SrMnOS (Pmmm)

This crystal was modelled from SrFeOS (Pmmm; itself made from SrFeO2 by substitution) by replacing Fe by Mn.

VASP relaxed the cell in PBE, with PBE PAW potentials (O, S, Mn_pv, Sr_sv), a 520 eV cutoff, Gaussian smearing of 0.1 eV. A copy was also relaxed with the machine-learned potential PET-OMat-S.

Computing times, on virtual CPUs of a shared server
Method | k-points | One run
PBE (VASP) | 9×9×8 | 4.2 min on 1 CPU
PET-OMat-S | n/a | under 1 s on 1 CPU
One run is the wall time to compute the 4-atom cell from scratch, at fixed geometry with those k-points, plus any analysis of its bands, orbitals and charges, which differs between methods.

A machine-learned potential finds that this structure, once disturbed, distorts and gains at least 216 meV per atom. The density of states is a broadened average over interpolated bands, and can be 20% or more from the value at the Fermi level itself. The formation energy's elemental references include antiferromagnetic fcc Mn and the S8 molecule. The Fermi velocity is from interpolated bands, which at times puts it 10 to 20% too low. Bulk SrMnOS was computed with parallel spins. At its relaxed geometry under PBE, the lower of two antiparallel starts ends about 45 meV per magnetic atom higher, and no other order was tried.

The crystal is orthorhombic (Pmmm). Its primitive cell in POSCAR format:
SrMnOS
1.0
4.081 0 0
0 4.0145 0
0 0 4.7633
O S Mn Sr
1 1 1 1
Direct
0 0.5 0
0 0 0.5
0 0 0
0.5 0.5 0.5

Property | Method and value
Formation energy (eV/atom) | PBE gives −1.469
Spin moment per atom (μB) | PBE gives 1.00
Volume per atom (Å³) | PBE gives 19.51, PET-OMat-S gives 21.00
Density of states at E_F (states/eV per atom) | PBE gives 0.32
Mean Fermi velocity (10⁵ m/s) | PBE gives 4.0

It has no band gap in PBE, and the states at the Fermi level are mainly Mn d.

At 0 K, PET-OMat-S finds it unstable, with imaginary vibration at the zone centre (down to 153i cm⁻¹).